Relaxed structures: SnGe

In SnGe, a fraction x of the Ge atoms was replaced by Si. Every composition used one cell of 8 atoms with 4 of these sites, and the atoms and the lattice relaxed.

SnGe (started in P-6m2), relaxed in HSE06 (our DFT code):
{"group": "Amm2", "cell": {"a": 7.132, "b": 4.317, "c": 7.474}, "sites": [["Ge", "4c", 0.3258, 0, 0.6667], ["Sn", "4c", 0.1994, 0, 0.3333]]}

SnGe (started in P-6m2), relaxed in HSE12 (our DFT code):
{"group": "Amm2", "cell": {"a": 7.113, "b": 4.304, "c": 7.453}, "sites": [["Ge", "4c", 0.3258, 0, 0.6667], ["Sn", "4c", 0.1993, 0, 0.3333]]}

Sn4SiGe3 (Cm), relaxed in r2SCAN (our DFT code):
{"group": "Cm", "cell": {"a": 16.033, "b": 4.294, "c": 7.436, "beta": 117.62}, "sites": [["Ge", "2a", 0.1629, 0.5, 0.996], ["Ge", "2a", 0.3346, 0, 0.6683], ["Ge", "2a", 0.337, 0.5, 0.1698], ["Si", "2a", 0.1635, 0, 0.4971], ["Sn", "2a", 0.0999, 0, 0.7633], ["Sn", "2a", 0.1014, 0.5, 0.2715], ["Sn", "2a", 0.3997, 0.5, 0.5665], ["Sn", "2a", 0.401, 0, 0.0675]]}

Sn4SiGe3 (Cm), relaxed in PBEsol (our DFT code):
{"group": "Cm", "cell": {"a": 15.973, "b": 4.284, "c": 7.421, "beta": 117.67}, "sites": [["Ge", "2a", 0.1627, 0.5, 0.9958], ["Ge", "2a", 0.3347, 0, 0.6685], ["Ge", "2a", 0.3372, 0.5, 0.1701], ["Si", "2a", 0.1631, 0, 0.4968], ["Sn", "2a", 0.0999, 0, 0.7631], ["Sn", "2a", 0.1016, 0.5, 0.2717], ["Sn", "2a", 0.3996, 0.5, 0.5665], ["Sn", "2a", 0.4012, 0, 0.0675]]}

Sn4SiGe3 (Cm), relaxed in HSE06 (our DFT code):
{"group": "Cm", "cell": {"a": 16.014, "b": 4.293, "c": 7.434, "beta": 117.65}, "sites": [["Ge", "2a", 0.1627, 0.5, 0.9957], ["Ge", "2a", 0.3348, 0, 0.6685], ["Ge", "2a", 0.3372, 0.5, 0.1701], ["Si", "2a", 0.1632, 0, 0.4968], ["Sn", "2a", 0.0999, 0, 0.7631], ["Sn", "2a", 0.1015, 0.5, 0.2716], ["Sn", "2a", 0.3997, 0.5, 0.5666], ["Sn", "2a", 0.4011, 0, 0.0676]]}

Sn2SiGe (Imm2), relaxed in r2SCAN (our DFT code):
{"group": "Imm2", "cell": {"a": 4.272, "b": 14.133, "c": 7.398}, "sites": [["Ge", "4d", 0, 0.1652, 0.6665], ["Si", "4d", 0, 0.3366, 0.6669], ["Sn", "4d", 0, 0.1007, 0.3302], ["Sn", "4d", 0, 0.3995, 0.3365]]}

Sn2SiGe (Imm2), relaxed in PBEsol (our DFT code):
{"group": "Imm2", "cell": {"a": 4.262, "b": 14.074, "c": 7.382}, "sites": [["Ge", "4d", 0, 0.3349, 0.6665], ["Si", "4d", 0, 0.163, 0.6668], ["Sn", "4d", 0, 0.1005, 0.3366], ["Sn", "4d", 0, 0.3994, 0.3301]]}

Sn2SiGe (Imm2), relaxed in HSE06 (our DFT code):
{"group": "Imm2", "cell": {"a": 4.27, "b": 14.108, "c": 7.395}, "sites": [["Ge", "4d", 0, 0.335, 0.3335], ["Si", "4d", 0, 0.1631, 0.3331], ["Sn", "4d", 0, 0.1005, 0.6635], ["Sn", "4d", 0, 0.3993, 0.6699]]}

Sn2SiGe (Imm2), relaxed in HSE12 (our DFT code):
{"group": "Imm2", "cell": {"a": 4.26, "b": 14.076, "c": 7.378}, "sites": [["Ge", "4d", 0, 0.335, 0.3335], ["Si", "4d", 0, 0.1631, 0.3331], ["Sn", "4d", 0, 0.1005, 0.6635], ["Sn", "4d", 0, 0.3994, 0.6698]]}

Sn2SiGe (Imm2), relaxed in LDA (CP2K):
{"group": "Imm2", "cell": {"a": 4.198, "b": 13.87, "c": 7.271}, "sites": [["Ge", "4d", 0, 0.3354, 0.6666], ["Si", "4d", 0, 0.1627, 0.6668], ["Sn", "4d", 0, 0.1, 0.3362], ["Sn", "4d", 0, 0.3998, 0.3305]]}

Sn4Si3Ge (Cm), relaxed in r2SCAN (our DFT code):
{"group": "Cm", "cell": {"a": 15.874, "b": 4.253, "c": 7.364, "beta": 117.63}, "sites": [["Ge", "2a", 0.3349, 0.5, 0.5018], ["Si", "2a", 0.1632, 0.5, 0.3302], ["Si", "2a", 0.1654, 0, 0.8317], ["Si", "2a", 0.3345, 0, 0.001], ["Sn", "2a", 0.1009, 0, 0.4344], ["Sn", "2a", 0.1021, 0.5, 0.9354], ["Sn", "2a", 0.3988, 0.5, 0.2288], ["Sn", "2a", 0.4002, 0, 0.7368]]}

Sn4Si3Ge (Cm), relaxed in PBEsol (our DFT code):
{"group": "Cm", "cell": {"a": 15.809, "b": 4.241, "c": 7.345, "beta": 117.67}, "sites": [["Ge", "2a", 0.335, 0.5, 0.5019], ["Si", "2a", 0.1628, 0.5, 0.3299], ["Si", "2a", 0.1652, 0, 0.8315], ["Si", "2a", 0.3347, 0, 0.0011], ["Sn", "2a", 0.1008, 0, 0.4344], ["Sn", "2a", 0.1023, 0.5, 0.9355], ["Sn", "2a", 0.3988, 0.5, 0.2286], ["Sn", "2a", 0.4004, 0, 0.737]]}

Sn4Si3Ge (Cm), relaxed in HSE06 (our DFT code):
{"group": "Cm", "cell": {"a": 15.846, "b": 4.25, "c": 7.359, "beta": 117.67}, "sites": [["Ge", "2a", 0.3351, 0.5, 0.502], ["Si", "2a", 0.1629, 0.5, 0.33], ["Si", "2a", 0.1652, 0, 0.8315], ["Si", "2a", 0.3347, 0, 0.0011], ["Sn", "2a", 0.1009, 0, 0.4343], ["Sn", "2a", 0.1023, 0.5, 0.9355], ["Sn", "2a", 0.3987, 0.5, 0.2286], ["Sn", "2a", 0.4003, 0, 0.737]]}

SnSi (Amm2), relaxed in r2SCAN (our DFT code):
{"group": "Amm2", "cell": {"a": 6.997, "b": 4.234, "c": 7.332}, "sites": [["Si", "4c", 0.3306, 0, 0.6667], ["Sn", "4c", 0.2028, 0, 0.3333]]}

SnSi (Amm2), relaxed in PBEsol (our DFT code):
{"group": "Amm2", "cell": {"a": 6.965, "b": 4.221, "c": 7.309}, "sites": [["Si", "4c", 0.3302, 0, 0.6667], ["Sn", "4c", 0.2028, 0, 0.3333]]}

SnSi (started in Amm2), relaxed in HSE06 (our DFT code):
{"group": "P-6m2", "cell": {"a": 4.229, "c": 6.981}, "sites": [["Si", "2g", 0, 0, 0.3302], ["Sn", "2h", "1/3", "2/3", 0.203]]}
